Relaxed structures: SiSe2

Biaxial strain was applied to SiSe2 in the (0001) plane. Positive strain is tensile. The atoms and the rest of the lattice relaxed, so that the only stress is the imposed one.

SiSe2 (P-3m1), relaxed in rVV10 (VASP):
{"group": "P-3m1", "cell": {"a": 3.557, "c": 6.135}, "sites": [["Se", "2d", "1/3", "2/3", 0.2372], ["Si", "1a", 0, 0, 0]]}

SiSe2 (P-3m1), relaxed in r2SCAN+rVV10 (VASP):
{"group": "P-3m1", "cell": {"a": 3.485, "c": 6.185}, "sites": [["Se", "2d", "1/3", "2/3", 0.2302], ["Si", "1a", 0, 0, 0]]}

SiSe2 (P-3m1), +0.75% biaxial strain in the (0001) plane, relaxed in HSE06+D3 (VASP):
{"group": "P-3m1", "cell": {"a": 3.484, "c": 6.234}, "sites": [["Se", "2d", "1/3", "2/3", 0.2253], ["Si", "1a", 0, 0, 0]]}

SiSe2 (P-3m1), +0.75% biaxial strain in the (0001) plane, relaxed in rVV10 (VASP):
{"group": "P-3m1", "cell": {"a": 3.584, "c": 6.098}, "sites": [["Se", "2d", "1/3", "2/3", 0.2378], ["Si", "1a", 0, 0, 0]]}

SiSe2 (P-3m1), +0.75% biaxial strain in the (0001) plane, relaxed in r2SCAN+D3(BJ) (our DFT code):
{"group": "P-3m1", "cell": {"a": 3.504, "c": 6.133}, "sites": [["Se", "2d", "1/3", "2/3", 0.2308], ["Si", "1a", 0, 0, 0]]}

SiSe2 (P-3m1), +0.75% biaxial strain in the (0001) plane, relaxed in LDA (Quantum ESPRESSO):
{"group": "P-3m1", "cell": {"a": 3.473, "c": 5.959}, "sites": [["Se", "2d", "1/3", "2/3", 0.2383], ["Si", "1a", 0, 0, 0]]}

SiSe2 (P-3m1), +0.75% biaxial strain in the (0001) plane, relaxed in r2SCAN+rVV10 (VASP):
{"group": "P-3m1", "cell": {"a": 3.511, "c": 6.159}, "sites": [["Se", "2d", "1/3", "2/3", 0.2304], ["Si", "1a", 0, 0, 0]]}

SiSe2 (P-3m1), +1.5% biaxial strain in the (0001) plane, relaxed in HSE06+D3 (VASP):
{"group": "P-3m1", "cell": {"a": 3.51, "c": 6.213}, "sites": [["Se", "2d", "1/3", "2/3", 0.2251], ["Si", "1a", 0, 0, 0]]}

SiSe2 (P-3m1), +1.5% biaxial strain in the (0001) plane, relaxed in rVV10 (VASP):
{"group": "P-3m1", "cell": {"a": 3.61, "c": 6.064}, "sites": [["Se", "2d", "1/3", "2/3", 0.2383], ["Si", "1a", 0, 0, 0]]}

SiSe2 (P-3m1), +1.5% biaxial strain in the (0001) plane, relaxed in r2SCAN+D3(BJ) (our DFT code):
{"group": "P-3m1", "cell": {"a": 3.53, "c": 6.109}, "sites": [["Se", "2d", "1/3", "2/3", 0.2308], ["Si", "1a", 0, 0, 0]]}

SiSe2 (P-3m1), +1.5% biaxial strain in the (0001) plane, relaxed in LDA (Quantum ESPRESSO):
{"group": "P-3m1", "cell": {"a": 3.499, "c": 5.922}, "sites": [["Se", "2d", "1/3", "2/3", 0.2388], ["Si", "1a", 0, 0, 0]]}

SiSe2 (P-3m1), +1.5% biaxial strain in the (0001) plane, relaxed in r2SCAN+rVV10 (VASP):
{"group": "P-3m1", "cell": {"a": 3.538, "c": 6.132}, "sites": [["Se", "2d", "1/3", "2/3", 0.2305], ["Si", "1a", 0, 0, 0]]}

SiSe2 (P-3m1), +2.25% biaxial strain in the (0001) plane, relaxed in HSE06+D3 (VASP):
{"group": "P-3m1", "cell": {"a": 3.536, "c": 6.189}, "sites": [["Se", "2d", "1/3", "2/3", 0.225], ["Si", "1a", 0, 0, 0]]}

SiSe2 (P-3m1), +2.25% biaxial strain in the (0001) plane, relaxed in rVV10 (VASP):
{"group": "P-3m1", "cell": {"a": 3.637, "c": 6.026}, "sites": [["Se", "2d", "1/3", "2/3", 0.239], ["Si", "1a", 0, 0, 0]]}

SiSe2 (P-3m1), +2.25% biaxial strain in the (0001) plane, relaxed in r2SCAN+D3(BJ) (our DFT code):
{"group": "P-3m1", "cell": {"a": 3.556, "c": 6.083}, "sites": [["Se", "2d", "1/3", "2/3", 0.2309], ["Si", "1a", 0, 0, 0]]}

SiSe2 (P-3m1), +2.25% biaxial strain in the (0001) plane, relaxed in LDA (Quantum ESPRESSO):
{"group": "P-3m1", "cell": {"a": 3.525, "c": 5.883}, "sites": [["Se", "2d", "1/3", "2/3", 0.2394], ["Si", "1a", 0, 0, 0]]}

SiSe2 (P-3m1), +2.25% biaxial strain in the (0001) plane, relaxed in r2SCAN+rVV10 (VASP):
{"group": "P-3m1", "cell": {"a": 3.564, "c": 6.104}, "sites": [["Se", "2d", "1/3", "2/3", 0.2306], ["Si", "1a", 0, 0, 0]]}

SiSe2 (P-3m1), +2.25% biaxial strain in the (0001) plane, other dimensions held, relaxed in HSE06+D3 (VASP):
{"group": "P-3m1", "cell": {"a": 3.536, "c": 6.255}, "sites": [["Se", "2d", "1/3", "2/3", 0.2227], ["Si", "1a", 0, 0, 0]]}

SiSe2 (P-3m1), +2.25% biaxial strain in the (0001) plane, other dimensions held, relaxed in rVV10 (VASP):
{"group": "P-3m1", "cell": {"a": 3.637, "c": 6.134}, "sites": [["Se", "2d", "1/3", "2/3", 0.2352], ["Si", "1a", 0, 0, 0]]}

SiSe2 (P-3m1), +2.25% biaxial strain in the (0001) plane, other dimensions held, relaxed in r2SCAN+D3(BJ) (our DFT code):
{"group": "P-3m1", "cell": {"a": 3.556, "c": 6.155}, "sites": [["Se", "2d", "1/3", "2/3", 0.2284], ["Si", "1a", 0, 0, 0]]}

SiSe2 (P-3m1), +2.25% biaxial strain in the (0001) plane, other dimensions held, relaxed in LDA (Quantum ESPRESSO):
{"group": "P-3m1", "cell": {"a": 3.525, "c": 5.993}, "sites": [["Se", "2d", "1/3", "2/3", 0.2353], ["Si", "1a", 0, 0, 0]]}

SiSe2 (P-3m1), +2.25% biaxial strain in the (0001) plane, other dimensions held, relaxed in r2SCAN+rVV10 (VASP):
{"group": "P-3m1", "cell": {"a": 3.564, "c": 6.184}, "sites": [["Se", "2d", "1/3", "2/3", 0.2279], ["Si", "1a", 0, 0, 0]]}
